Relaxed structures: Al

Films of Al with (110) faces were cut to different thicknesses. Each has the bulk's composition, and bare surfaces. The in-plane lattice was held at the bulk's, and all atoms relaxed.

The (110) surface of Al (Fm-3m), 4.3 Å film, relaxed in PBEsol (ABINIT):
3
Lattice="2.8371 0 0 0 4.0122 0 0 0 15.8389" pbc="T T F"
Al 1.419 2.006 6.508
Al 0 0 7.919
Al 1.419 2.006 9.331

The (110) surface of Al (Fm-3m), 8.5 Å film, relaxed in PBEsol (ABINIT):
6
Lattice="2.8371 0 0 0 4.0122 0 0 0 20.0971" pbc="T T F"
Al 1.419 2.006 6.594
Al 0 0 7.859
Al 1.419 2.006 9.376
Al 0 0 10.721
Al 1.419 2.006 12.238
Al 0 0 13.503

The (110) surface of Al (Fm-3m), 12.8 Å film, relaxed in PBEsol (ABINIT):
9
Lattice="2.8371 0 0 0 4.0122 0 0 0 24.3554" pbc="T T F"
Al 1.419 2.006 6.515
Al 0 0 7.852
Al 1.419 2.006 9.309
Al 0 0 10.711
Al 1.419 2.006 12.178
Al 0 0 13.645
Al 1.419 2.006 15.046
Al 0 0 16.504
Al 1.419 2.006 17.841

The (110) surface of Al (Fm-3m), 17.0 Å film, relaxed in PBEsol (ABINIT):
12
Lattice="2.8371 0 0 0 4.0122 0 0 0 28.6137" pbc="T T F"
Al 1.419 2.006 6.542
Al 0 0 7.848
Al 1.419 2.006 9.328
Al 0 0 10.727
Al 1.419 2.006 12.173
Al 0 0 13.596
Al 1.419 2.006 15.017
Al 0 0 16.441
Al 1.419 2.006 17.887
Al 0 0 19.286
Al 1.419 2.006 20.766
Al 0 0 22.072
